Orthorhombic Cr2WPt from first principles

Cr2WPt was derived from Cr3Pt (Pm-3n) by replacing 33.3% of the Cr by W in an ordered pattern.

How was it computed?
Structure relaxed by PBEsol in our DFT code. Also run on that structure: r2SCAN (VASP). Relaxed separately: the machine-learned potential SevenNet-0.

Computing times, on virtual CPUs of a shared Intel Xeon server
Method | k-points | One run
PBEsol (our DFT code) | 8×8×8 | 2.2 min on 8 CPUs
r2SCAN (VASP) | 8×8×8 | not given
SevenNet-0 | n/a | under 1 s on 1 CPU
PBEsol+DMFT (w2dynamics) | 8×8×8 | not given
One run is the wall time to compute the 8-atom cell from scratch, at fixed geometry with those k-points, plus any analysis of its bands, orbitals and charges, which differs between methods. DMFT's k-points and times are for primitive cells, which can have fewer atoms, and one run covers its bands and all the iterations of its loop.

Bulk Cr2WPt was computed with parallel spins. At its relaxed geometry under PBEsol, the lower of two antiparallel starts ends within 15 meV per magnetic atom, so the true order is left open.

Where are the atoms?
The crystal is orthorhombic (Ama2). Its primitive cell in JSON:
{"lattice_angstrom": [[4.7798, -0.0141, 0.0], [-0.0141, 4.7798, 0.0], [0.0, 0.0, 4.716]], "species": ["W", "W", "Cr", "Cr", "Cr", "Cr", "Pt", "Pt"], "fractional": [[0.2478, 0.9978, 0.5], [0.4978, 0.7478, 0.0], [0.7488, 0.0001, 0.5], [0.5001, 0.2488, 0.0], [0.0025, 0.5025, 0.75], [0.0025, 0.5025, 0.25], [0.9861, 0.0143, 0.0], [0.5143, 0.4861, 0.5]]}

What does the calculation predict?
Method | Formation energy (eV/atom) | Spin moment per atom (μB) | Volume per atom (Å³) | Bulk modulus (GPa)
PBEsol | −0.006 | 0.17 | 13.47 | n/a
SevenNet-0 | −0.096 | n/a | 14.03 | 256
r2SCAN | n/a | 0.54 | n/a | n/a

It has no band gap in PBEsol, and the states at the Fermi level are mainly Cr d. The hybrid HSE06 in our DFT code has no result, as its electronic state failed the program's own checks. Dynamical mean-field theory (PBEsol+DMFT in w2dynamics; U = 4.5 eV and J = 0.7 eV on Cr d) describes the paramagnet at 600 K. Such results depend on U and J. The paramagnet is a Fermi liquid. It has a mass enhancement of 1.6 and unscreened d moments of up to 0.7 μB.

What is known of its stability?
At 0 K, SevenNet-0 finds no imaginary vibration in a supercell of 64 atoms. Its PBEsol energy of mixing from Cr3Pt and W3Pt in the Pm-3n structure is +12 meV/atom.